Relaxed structures: FeCoNi

Biaxial strain was applied to FeCoNi in the (0001) plane. Positive strain is tensile. The atoms and the rest of the lattice relaxed, so that the only stress is the imposed one.

FeCoNi (P3m1), +0.5% biaxial strain in the (0001) plane, spin-polarized, relaxed in PBE (VASP):
{"group": "P3m1", "cell": {"a": 2.511, "c": 6.174}, "sites": [["Co", "1c", "2/3", "1/3", 0.6645], ["Fe", "1a", 0, 0, 0.0014], ["Ni", "1b", "1/3", "2/3", 0.3341]]}

FeCoNi (P3m1), +1% biaxial strain in the (0001) plane, spin-polarized, relaxed in PBE (VASP):
{"group": "P3m1", "cell": {"a": 2.524, "c": 6.153}, "sites": [["Co", "1c", "2/3", "1/3", 0.6647], ["Fe", "1a", 0, 0, 0.0013], ["Ni", "1b", "1/3", "2/3", 0.334]]}

FeCoNi (P3m1), +1.5% biaxial strain in the (0001) plane, spin-polarized, relaxed in PBE (VASP):
{"group": "P3m1", "cell": {"a": 2.536, "c": 6.132}, "sites": [["Co", "1c", "2/3", "1/3", 0.665], ["Fe", "1a", 0, 0, 0.0012], ["Ni", "1b", "1/3", "2/3", 0.3338]]}

FeCoNi (P3m1), +1.5% biaxial strain in the (0001) plane, other dimensions held, spin-polarized, relaxed in PBE (VASP):
{"group": "P3m1", "cell": {"a": 2.536, "c": 6.194}, "sites": [["Co", "1c", "2/3", "1/3", 0.6646], ["Fe", "1a", 0, 0, 0.0015], ["Ni", "1b", "1/3", "2/3", 0.334]]}
